Relaxed structures: BaCu3O4

A uniaxial stress strained BaCu3O4 along [001]. Positive strain is tensile. The atoms and the rest of the lattice relaxed, so that the only stress is the imposed one.

BaCu3O4 (Cmmm), spin-polarized, relaxed in BEEF-vdW (VASP):
{"group": "Cmmm", "cell": {"a": 5.608, "b": 11.214, "c": 4.014}, "sites": [["Ba", "2a", 0, 0, 0], ["Cu", "2c", 0, 0.5, 0.5], ["Cu", "4j", 0, 0.2479, 0.5], ["O", "8q", 0.2447, 0.3715, 0.5]]}

BaCu3O4 (Cmmm), +1.5% uniaxial strain along [001], spin-polarized, relaxed in BEEF-vdW (VASP):
{"group": "Cmmm", "cell": {"a": 5.602, "b": 11.2, "c": 4.075}, "sites": [["Ba", "2a", 0, 0, 0], ["Cu", "2c", 0, 0.5, 0.5], ["Cu", "4j", 0, 0.2479, 0.5], ["O", "8q", 0.245, 0.3718, 0.5]]}

BaCu3O4 (Cmmm), +3% uniaxial strain along [001], spin-polarized, relaxed in r2SCAN (our DFT code) (doubtful: two programs disagree under PBEsol):
{"group": "Cmmm", "cell": {"a": 5.496, "b": 10.944, "c": 4.072}, "sites": [["Ba", "2a", 0, 0, 0], ["Cu", "2c", 0, 0.5, 0.5], ["Cu", "4j", 0, 0.2471, 0.5], ["O", "8q", 0.2433, 0.3726, 0.5]]}

BaCu3O4 (Cmmm), +3% uniaxial strain along [001], spin-polarized, relaxed in PBEsol (our DFT code) (doubtful: two programs disagree under PBEsol):
{"group": "Cmmm", "cell": {"a": 5.456, "b": 10.912, "c": 4.05}, "sites": [["Ba", "2a", 0, 0, 0], ["Cu", "2c", 0, 0.5, 0.5], ["Cu", "4j", 0, 0.2473, 0.5], ["O", "8q", 0.2455, 0.3718, 0.5]]}

BaCu3O4 (Cmmm), +3% uniaxial strain along [001], spin-polarized, relaxed in BEEF-vdW (VASP):
{"group": "Cmmm", "cell": {"a": 5.597, "b": 11.186, "c": 4.135}, "sites": [["Ba", "2a", 0, 0, 0], ["Cu", "2c", 0, 0.5, 0.5], ["Cu", "4j", 0, 0.2478, 0.5], ["O", "8q", 0.2454, 0.372, 0.5]]}

BaCu3O4 (Cmmm), +4.5% uniaxial strain along [001], spin-polarized, relaxed in r2SCAN (our DFT code) (doubtful: two programs disagree under PBEsol):
{"group": "Cmmm", "cell": {"a": 5.489, "b": 10.934, "c": 4.132}, "sites": [["Ba", "2a", 0, 0, 0], ["Cu", "2c", 0, 0.5, 0.5], ["Cu", "4j", 0, 0.247, 0.5], ["O", "8q", 0.2436, 0.3727, 0.5]]}

BaCu3O4 (Cmmm), +4.5% uniaxial strain along [001], spin-polarized, relaxed in PBEsol (our DFT code) (doubtful):
{"group": "Cmmm", "cell": {"a": 5.452, "b": 10.899, "c": 4.109}, "sites": [["Ba", "2a", 0, 0, 0], ["Cu", "2c", 0, 0.5, 0.5], ["Cu", "4j", 0, 0.2473, 0.5], ["O", "8q", 0.2459, 0.372, 0.5]]}

BaCu3O4 (Cmmm), +4.5% uniaxial strain along [001], spin-polarized, relaxed in BEEF-vdW (VASP):
{"group": "Cmmm", "cell": {"a": 5.592, "b": 11.174, "c": 4.195}, "sites": [["Ba", "2a", 0, 0, 0], ["Cu", "2c", 0, 0.5, 0.5], ["Cu", "4j", 0, 0.2478, 0.5], ["O", "8q", 0.2456, 0.3721, 0.5]]}

BaCu3O4 (Cmmm), +4.5% uniaxial strain along [001], other dimensions held, spin-polarized, relaxed in r2SCAN (our DFT code) (doubtful: two programs disagree under PBEsol):
{"group": "Cmmm", "cell": {"a": 5.507, "b": 10.974, "c": 4.132}, "sites": [["Ba", "2a", 0, 0, 0], ["Cu", "2c", 0, 0.5, 0.5], ["Cu", "4j", 0, 0.247, 0.5], ["O", "8q", 0.2432, 0.3725, 0.5]]}

BaCu3O4 (Cmmm), +4.5% uniaxial strain along [001], other dimensions held, spin-polarized, relaxed in PBEsol (our DFT code) (doubtful: two programs disagree under PBEsol):
{"group": "Cmmm", "cell": {"a": 5.468, "b": 10.944, "c": 4.109}, "sites": [["Ba", "2a", 0, 0, 0], ["Cu", "2c", 0, 0.5, 0.5], ["Cu", "4j", 0, 0.2472, 0.5], ["O", "8q", 0.2453, 0.3717, 0.5]]}

BaCu3O4 (Cmmm), +4.5% uniaxial strain along [001], other dimensions held, spin-polarized, relaxed in BEEF-vdW (VASP):
{"group": "Cmmm", "cell": {"a": 5.608, "b": 11.214, "c": 4.195}, "sites": [["Ba", "2a", 0, 0, 0], ["Cu", "2c", 0, 0.5, 0.5], ["Cu", "4j", 0, 0.2477, 0.5], ["O", "8q", 0.2452, 0.3719, 0.5]]}
